Relaxed structures: Ti4Pt3NiSi8

A uniaxial stress strained Ti4Pt3NiSi8 along [001]. Positive strain is tensile. Indices refer to the conventional cell of the ordered crystal (Pm). The atoms and the rest of the lattice relaxed, so that the only stress is the imposed one.

Ti4Pt3NiSi8 (Pm), -2% uniaxial strain along [001], relaxed in PBE:
{"group": "Pm", "cell": {"a": 5.831, "b": 3.655, "c": 11.484, "beta": 94.12}, "sites": [["Ni", "1a", 0.6693, 0, 0.2543], ["Pt", "1a", 0.7403, 0, 0.7252], ["Pt", "1a", 0.8303, 0, 0.4871], ["Pt", "1b", 0.2265, 0.5, 0.5038], ["Si", "1a", 0.0236, 0, 0.1706], ["Si", "1a", 0.1342, 0, 0.6551], ["Si", "1a", 0.2709, 0, 0.894], ["Si", "1a", 0.4273, 0, 0.414], ["Si", "1b", 0.6241, 0.5, 0.5794], ["Si", "1b", 0.6271, 0.5, 0.123], ["Si", "1b", 0.8988, 0.5, 0.3342], ["Si", "1b", 0.9339, 0.5, 0.834], ["Ti", "1a", 0.7126, 0, 0.9716], ["Ti", "1b", 0.1829, 0.5, 0.0264], ["Ti", "1b", 0.3067, 0.5, 0.2609], ["Ti", "1b", 0.3916, 0.5, 0.7664]]}

Ti4Pt3NiSi8 (Pm), -1% uniaxial strain along [001], relaxed in PBE:
{"group": "Pm", "cell": {"a": 5.814, "b": 3.64, "c": 11.601, "beta": 94.1}, "sites": [["Ni", "1a", 0.6686, 0, 0.2553], ["Pt", "1a", 0.7411, 0, 0.7252], ["Pt", "1a", 0.8312, 0, 0.4877], ["Pt", "1b", 0.2269, 0.5, 0.5028], ["Si", "1a", 0.0217, 0, 0.1702], ["Si", "1a", 0.1349, 0, 0.6541], ["Si", "1a", 0.2706, 0, 0.8942], ["Si", "1a", 0.4288, 0, 0.4138], ["Si", "1b", 0.6239, 0.5, 0.5798], ["Si", "1b", 0.6268, 0.5, 0.1235], ["Si", "1b", 0.898, 0.5, 0.3348], ["Si", "1b", 0.9345, 0.5, 0.8345], ["Ti", "1a", 0.7137, 0, 0.971], ["Ti", "1b", 0.1829, 0.5, 0.0268], ["Ti", "1b", 0.3059, 0.5, 0.2608], ["Ti", "1b", 0.3904, 0.5, 0.7657]]}

Ti4Pt3NiSi8 (Pm), +1% uniaxial strain along [001], relaxed in PBE:
{"group": "Pm", "cell": {"a": 5.776, "b": 3.613, "c": 11.835, "beta": 94.14}, "sites": [["Ni", "1a", 0.6671, 0, 0.257], ["Pt", "1a", 0.744, 0, 0.7249], ["Pt", "1a", 0.8332, 0, 0.4886], ["Pt", "1b", 0.228, 0.5, 0.5011], ["Si", "1a", 0.0175, 0, 0.1691], ["Si", "1a", 0.138, 0, 0.6517], ["Si", "1a", 0.2684, 0, 0.8945], ["Si", "1a", 0.4314, 0, 0.4133], ["Si", "1b", 0.6244, 0.5, 0.5805], ["Si", "1b", 0.6258, 0.5, 0.1243], ["Si", "1b", 0.8962, 0.5, 0.3361], ["Si", "1b", 0.9343, 0.5, 0.8358], ["Ti", "1a", 0.7154, 0, 0.9698], ["Ti", "1b", 0.1824, 0.5, 0.0277], ["Ti", "1b", 0.3042, 0.5, 0.2607], ["Ti", "1b", 0.3897, 0.5, 0.765]]}

Ti4Pt3NiSi8 (Pm), +2% uniaxial strain along [001], relaxed in PBE:
{"group": "Pm", "cell": {"a": 5.753, "b": 3.602, "c": 11.952, "beta": 94.2}, "sites": [["Ni", "1a", 0.6662, 0, 0.2578], ["Pt", "1a", 0.7459, 0, 0.7246], ["Pt", "1a", 0.8346, 0, 0.489], ["Pt", "1b", 0.2289, 0.5, 0.5004], ["Si", "1a", 0.015, 0, 0.1685], ["Si", "1a", 0.1405, 0, 0.6503], ["Si", "1a", 0.2663, 0, 0.8947], ["Si", "1a", 0.4327, 0, 0.4129], ["Si", "1b", 0.6252, 0.5, 0.5808], ["Si", "1b", 0.6252, 0.5, 0.1247], ["Si", "1b", 0.8951, 0.5, 0.337], ["Si", "1b", 0.9336, 0.5, 0.8365], ["Ti", "1a", 0.7161, 0, 0.9689], ["Ti", "1b", 0.1815, 0.5, 0.0284], ["Ti", "1b", 0.3033, 0.5, 0.2606], ["Ti", "1b", 0.3899, 0.5, 0.7649]]}

Ti4Pt3NiSi8 (Pm), +2% uniaxial strain along [001], other dimensions held, relaxed in PBE:
{"group": "Pm", "cell": {"a": 5.798, "b": 3.625, "c": 11.952, "beta": 94.19}, "sites": [["Ni", "1a", 0.6681, 0, 0.2579], ["Pt", "1a", 0.7462, 0, 0.7253], ["Pt", "1a", 0.8328, 0, 0.4891], ["Pt", "1b", 0.2293, 0.5, 0.5001], ["Si", "1a", 0.0164, 0, 0.1684], ["Si", "1a", 0.1381, 0, 0.6494], ["Si", "1a", 0.2697, 0, 0.8944], ["Si", "1a", 0.4323, 0, 0.4129], ["Si", "1b", 0.6236, 0.5, 0.1255], ["Si", "1b", 0.6249, 0.5, 0.5809], ["Si", "1b", 0.8956, 0.5, 0.3372], ["Si", "1b", 0.9326, 0.5, 0.8365], ["Ti", "1a", 0.7172, 0, 0.9703], ["Ti", "1b", 0.1836, 0.5, 0.0276], ["Ti", "1b", 0.3024, 0.5, 0.2608], ["Ti", "1b", 0.3872, 0.5, 0.7637]]}
